Relaxed structures: WReO6

One point defect at a time was put into WReO6: O vacancy (next to 1 Re and 1 W); Re vacancy. The perfect cell has 32 atoms. Its lattice was held, and the atoms relaxed.

WReO6 (P4/mmm), relaxed in LDA (VASP):
{"group": "P4/mmm", "cell": {"a": 5.332, "c": 3.769}, "sites": [["O", "1b", 0, 0, 0.5], ["O", "1d", 0.5, 0.5, 0.5], ["O", "4j", 0.248, 0.248, 0], ["Re", "1a", 0, 0, 0], ["W", "1c", 0.5, 0.5, 0]]}

A neutral O vacancy (next to 1 Re and 1 W) in WReO6 (P4/mmm), 32-atom cell, relaxed in LDA (VASP):
31
Lattice="-5.3319 5.3319 0 -5.3319 -5.3319 0 5.3319 0 7.5387" pbc="T T T"
O -4.032 -3.982 0.011
O -1.35 -1.3 0.011
Re -0.02 0.02 0.006
W -2.698 2.698 0.004
O -6.688 1.356 0.134
O -4.025 4.025 0.081
O -5.26 -0.072 1.902
O -0.038 0.038 1.886
O -2.624 2.624 1.875
O -2.833 -2.499 1.958
O -3.969 -4.013 3.769
W -2.547 -2.785 3.769
O -6.556 -1.395 3.769
O -1.319 -1.363 3.769
Re -5.337 0.005 3.769
Re 0.019 -0.019 3.769
O -3.937 1.224 3.769
O -6.616 1.284 3.769
O -1.301 1.301 3.769
W -2.624 2.624 3.769
O -3.978 3.978 3.769
O -2.833 -2.499 5.581
O -5.26 -0.072 5.637
O -0.038 0.038 5.653
O -2.624 2.624 5.664
O -1.356 -3.976 7.405
W 2.634 -2.634 7.535
O -1.35 -1.3 7.528
O 1.307 -1.307 7.458
Re -0.02 0.02 7.532
O 1.3 1.35 7.528

A neutral Re vacancy in WReO6 (P4/mmm), 32-atom cell, relaxed in LDA (VASP):
{"group": "I4/mmm", "cell": {"a": 7.541, "c": 15.077}, "sites": [["O", "4e", 0, 0, 0.1253], ["O", "4e", 0, 0, 0.3794], ["O", "8g", 0, 0.5, 0.1276], ["O", "8i", 0, 0.2562, 0], ["O", "8j", 0, 0.2486, 0.5], ["O", "16n", 0, 0.2464, 0.2515], ["Re", "2b", 0, 0, 0.5], ["Re", "4e", 0, 0, 0.238], ["W", "4c", 0, 0.5, 0], ["W", "4d", 0, 0.5, 0.25]]}
